Relaxed structures: CaAl2

In CaAl2, one Al atom in 16 was replaced by Si, Ge or In. All runs used one cell of 24 atoms, in which the atoms and the lattice relaxed.

Si substituting for Al in CaAl2 (Fd-3m), 1 in 16, relaxed in PBEsol (Quantum ESPRESSO):
{"group": "R-3m", "cell": {"a": 11.171, "c": 13.709}, "sites": [["Al", "9d", 0, 0.5, 0.5], ["Al", "18f", 0, 0.2512, 0], ["Al", "18h", 0.0828, 0.1655, 0.6666], ["Ca", "6c", 0, 0, 0.1251], ["Ca", "18h", 0.0032, 0.5016, 0.1252], ["Si", "3b", 0, 0, 0.5]]}

Ge substituting for Al in CaAl2 (Fd-3m), 1 in 16, relaxed in PBEsol (Quantum ESPRESSO):
{"group": "R-3m", "cell": {"a": 11.178, "c": 13.781}, "sites": [["Al", "9d", 0, 0.5, 0.5], ["Al", "18f", 0, 0.2511, 0], ["Al", "18h", 0.0831, 0.1661, 0.6692], ["Ca", "6c", 0, 0, 0.1243], ["Ca", "18h", 0.0028, 0.5014, 0.1251], ["Ge", "3b", 0, 0, 0.5]]}

In substituting for Al in CaAl2 (Fd-3m), 1 in 16, relaxed in PBEsol (Quantum ESPRESSO):
{"group": "R-3m", "cell": {"a": 11.249, "c": 13.883}, "sites": [["Al", "9d", 0, 0.5, 0.5], ["Al", "18f", 0, 0.25, 0], ["Al", "18h", 0.084, 0.1681, 0.6712], ["Ca", "6c", 0, 0, 0.1239], ["Ca", "18h", 0.0014, 0.5007, 0.8751], ["In", "3b", 0, 0, 0.5]]}
